Crystal record: ZnCdW2O6 (R32)

ZnCdW2O6 was built from ZnSnO3 (Cm; itself made from Ga2O3 by substitution) by relaxing it anew from a structure of space group R3c, then replacing Sn by W, then replacing 50% of the Zn by Cd in an ordered pattern.

Method
We optimised the atoms and lattice with plane-wave PBEsol in VASP, keeping the symmetry.

Computing times, on virtual CPUs of a shared server
Method | k-points | One run
PBEsol (VASP) | 7×7×7 | not given
r2SCAN (Quantum ESPRESSO) | 7×7×7 | 6.1 min on 16 CPUs
One run is the wall time to compute the 10-atom cell from scratch, at fixed geometry with those k-points, plus any analysis of its bands, orbitals and charges, which differs between methods.

The density of states is a broadened average over interpolated bands, and can be 20% or more from the value at the Fermi level itself. The k-mesh alone can make changes of about 3% in the density of states, so its trend here is hardly resolved.

Structure
The crystal is trigonal, R32 (No. 155, hexagonal axes), with a = 5.534 Å, c = 12.515 Å. Its sites are O 9d (0, 0.4027, 0), 9e (0, 0.6251, 1/2); Cd 3a (0, 0, 0); Zn 3b (0, 0, 1/2); W 6c (0, 0, 0.2515).

Properties
Formation energy (eV/atom): PBEsol gives −1.542
Volume per atom (Å³): PBEsol gives 11.06
Density of states within 0.4 eV of E_F (states/eV per atom): PBEsol gives 0.41

It has no band gap in PBEsol, and the states at the Fermi level are mainly W d. The machine-learned potential SevenNet-l3i5 has no result, as it relaxes the crystal to another structure.